Relaxed structures: Sn3CGe2

A uniaxial stress strained Sn3CGe2 along [110]. Positive strain is tensile. Indices refer to the conventional cell of the ordered crystal (I-4m2). The atoms and the rest of the lattice relaxed, so that the only stress is the imposed one.

Sn3CGe2 (I-4m2), +1.5% uniaxial strain along [110], relaxed in PBEsol (GPAW):
{"group": "F222", "cell": {"a": 5.697, "b": 5.811, "c": 17.326}, "sites": [["C", "4d", 0.25, 0.25, 0.75], ["Ge", "8h", 0.25, 0.25, 0.0923], ["Sn", "4b", 0, 0, 0.5], ["Sn", "8g", 0, 0, 0.1853]]}

Sn3CGe2 (I-4m2), +3% uniaxial strain along [110], relaxed in PBEsol (GPAW):
{"group": "F222", "cell": {"a": 5.671, "b": 5.896, "c": 17.243}, "sites": [["C", "4d", 0.25, 0.25, 0.75], ["Ge", "8h", 0.25, 0.25, 0.0924], ["Sn", "4b", 0, 0, 0.5], ["Sn", "8g", 0, 0, 0.1854]]}

Sn3CGe2 (I-4m2), +4.5% uniaxial strain along [110], relaxed in PBEsol (GPAW):
{"group": "F222", "cell": {"a": 5.646, "b": 5.982, "c": 17.161}, "sites": [["C", "4d", 0.25, 0.25, 0.75], ["Ge", "8h", 0.25, 0.25, 0.0924], ["Sn", "4b", 0, 0, 0.5], ["Sn", "8g", 0, 0, 0.1856]]}

Sn3CGe2 (I-4m2), +4.5% uniaxial strain along [110], other dimensions held, relaxed in PBEsol (GPAW):
{"group": "F222", "cell": {"a": 5.725, "b": 5.982, "c": 17.411}, "sites": [["C", "4d", 0.25, 0.25, 0.75], ["Ge", "8h", 0.25, 0.25, 0.0923], ["Sn", "4b", 0, 0, 0.5], ["Sn", "8g", 0, 0, 0.1853]]}
